Relaxed structures: SnHgS2

In SnHgS2, every Hg atom was replaced by Zn or Cd. Each began in the structure of SnHgS2, and the atoms and the lattice relaxed within its symmetry.

SnHgS2 (C2), relaxed in r2SCAN (GPAW) (doubtful: it relaxed to a cell whose proportions differ from the given one's by over 8%):
{"group": "C2", "cell": {"a": 6.765, "b": 4.783, "c": 6.467, "beta": 103.89}, "sites": [["Hg", "2a", 0, 0.018, 0], ["S", "4c", 0.2189, 0.1553, 0.7534], ["Sn", "2b", 0, 0.5285, 0.5]]}

SnHgS2 (C2), relaxed in TM (VASP):
{"group": "C2", "cell": {"a": 6.892, "b": 4.24, "c": 6.541, "beta": 103.86}, "sites": [["Hg", "2a", 0, 0.0457, 0], ["S", "4c", 0.2253, 0.122, 0.75], ["Sn", "2b", 0, 0.5673, 0.5]]}

SnHgS2 (C2), relaxed in optB88-vdW (CP2K):
{"group": "C2", "cell": {"a": 6.91, "b": 4.657, "c": 6.646, "beta": 103.94}, "sites": [["Hg", "2a", 0, 0.0126, 0], ["S", "4c", 0.2195, 0.1502, 0.7534], ["Sn", "2b", 0, 0.544, 0.5]]}

SnZnS2 (C2), relaxed in r2SCAN (GPAW):
{"group": "C2", "cell": {"a": 5.998, "b": 5.023, "c": 6.304, "beta": 105.18}, "sites": [["S", "4c", 0.2016, 0.1825, 0.7827], ["Sn", "2b", 0, 0.5447, 0.5], ["Zn", "2a", 0, 0.9473, 0]]}

SnZnS2 (C2), relaxed in TM (VASP):
{"group": "C2", "cell": {"a": 5.972, "b": 4.867, "c": 6.342, "beta": 105.89}, "sites": [["S", "4c", 0.1996, 0.1754, 0.7786], ["Sn", "2b", 0, 0.5611, 0.5], ["Zn", "2a", 0, 0.9452, 0]]}

SnZnS2 (C2), relaxed in optB88-vdW (CP2K):
{"group": "C2", "cell": {"a": 6.177, "b": 4.975, "c": 6.41, "beta": 105.05}, "sites": [["S", "4c", 0.2045, 0.1781, 0.7813], ["Sn", "2b", 0, 0.5528, 0.5], ["Zn", "2a", 0, 0.948, 0]]}

SnCdS2 (C2), relaxed in r2SCAN (GPAW) (doubtful: it relaxed to a cell whose proportions differ from the given one's by over 8%):
{"group": "C2", "cell": {"a": 6.601, "b": 4.911, "c": 6.526, "beta": 104.87}, "sites": [["Cd", "2a", 0, 0.9672, 0], ["S", "4c", 0.2106, 0.1736, 0.7588], ["Sn", "2b", 0, 0.5426, 0.5]]}

SnCdS2 (C2), relaxed in optB88-vdW (CP2K):
{"group": "C2", "cell": {"a": 6.782, "b": 4.706, "c": 6.722, "beta": 104.92}, "sites": [["Cd", "2a", 0, 0.9757, 0], ["S", "4c", 0.2161, 0.1631, 0.7593], ["Sn", "2b", 0, 0.5551, 0.5]]}

SnCdS2 (C2), held on the lattice of SnHgS2, relaxed in PBEsol (VASP):
{"group": "C2", "cell": {"a": 6.775, "b": 4.423, "c": 6.508, "beta": 103.44}, "sites": [["Cd", "2a", 0, 0.9737, 0], ["S", "4c", 0.2187, 0.1566, 0.7558], ["Sn", "2b", 0, 0.57, 0.5]]}

SnCdS2 (C2), held on the lattice of SnHgS2, relaxed in r2SCAN (GPAW) (doubtful: it relaxed to a cell whose proportions differ from the given one's by over 8%):
{"group": "C2", "cell": {"a": 6.765, "b": 4.781, "c": 6.468, "beta": 103.89}, "sites": [["Cd", "2a", 0, 0.9673, 0], ["S", "4c", 0.2131, 0.1716, 0.7585], ["Sn", "2b", 0, 0.5464, 0.5]]}

SnCdS2 (C2), held on the lattice of SnHgS2, relaxed in TM (VASP):
{"group": "C2", "cell": {"a": 6.895, "b": 4.239, "c": 6.54, "beta": 103.88}, "sites": [["Cd", "2a", 0, 0.0125, 0], ["S", "4c", 0.2306, 0.1386, 0.7586], ["Sn", "2b", 0, 0.5672, 0.5]]}

SnCdS2 (C2), held on the lattice of SnHgS2, relaxed in optB88-vdW (CP2K):
{"group": "C2", "cell": {"a": 6.909, "b": 4.658, "c": 6.646, "beta": 103.95}, "sites": [["Cd", "2a", 0, 0.9733, 0], ["S", "4c", 0.2169, 0.1635, 0.7594], ["Sn", "2b", 0, 0.5566, 0.5]]}
